Relaxed structures: Ti2Pt2AlAs

One point defect at a time was put into Ti2Pt2AlAs: As-on-Al antisite; Al-on-Ti antisite (next to 2 Al, 3 As, 6 Pt and 4 Ti). The perfect cell has 24 atoms. Its lattice was held, and the atoms relaxed.

A neutral As-on-Al antisite in Ti2Pt2AlAs (Pmn21), 24-atom cell, relaxed in PBEsol (VASP):
24
Lattice="-3.8515 6.3794 0 -3.8515 -6.3794 0 3.8515 0 7.5175" pbc="T T T"
Pt -1.926 0.61 0.381
Pt -5.777 0.611 0.481
As -1.926 -3.196 0.948
As -1.926 3.224 0.929
Ti -3.795 -1.393 1.371
Ti -3.908 4.987 1.371
Ti -3.87 1.82 2.408
Ti 0.018 1.82 2.408
Al -5.777 -0.019 2.828
As -1.926 0.088 2.797
Pt -1.926 -2.501 3.317
Pt -1.926 3.897 3.265
Pt -3.86 -0.615 4.251
Pt 0.009 -0.615 4.251
As 0.012 -3.213 4.7
As -0.012 3.167 4.7
Ti -1.926 -4.974 5.122
Ti -1.926 1.388 5.078
Ti 1.926 -1.818 6.134
Ti -1.926 -1.842 6.194
Al -3.823 -0.001 6.594
Al -0.028 -0.001 6.594
Pt 0.006 -3.901 7.044
Pt -0.006 2.478 7.044

A neutral Al-on-Ti antisite (next to 2 Al, 3 As, 6 Pt and 4 Ti) in Ti2Pt2AlAs (Pmn21), 24-atom cell, relaxed in PBEsol (VASP):
24
Lattice="-3.8515 6.3794 0 -3.8515 -6.3794 0 3.8515 0 7.5175" pbc="T T T"
Pt -5.777 0.465 0.355
Pt -1.926 0.683 0.535
As -1.926 3.23 0.916
As -1.926 -3.235 1.02
Ti -3.817 -1.451 1.38
Ti -3.886 4.928 1.38
Ti -3.877 1.82 2.393
Ti 0.026 1.82 2.393
Al -5.777 -0.023 2.771
Al -1.926 -0.025 2.854
Pt -1.926 3.897 3.279
Pt -1.926 -2.483 3.419
Pt -3.893 -0.604 4.255
Pt 0.041 -0.604 4.255
As 0.051 -3.26 4.671
As -0.051 3.12 4.671
Ti -1.926 -4.98 5.074
Ti -1.926 1.385 5.127
Al -1.926 -1.498 5.958
Ti 1.926 -1.874 6.209
Al -3.959 0.032 6.612
Al 0.108 0.032 6.612
Pt 0.023 -3.877 7.034
Pt -0.023 2.502 7.034
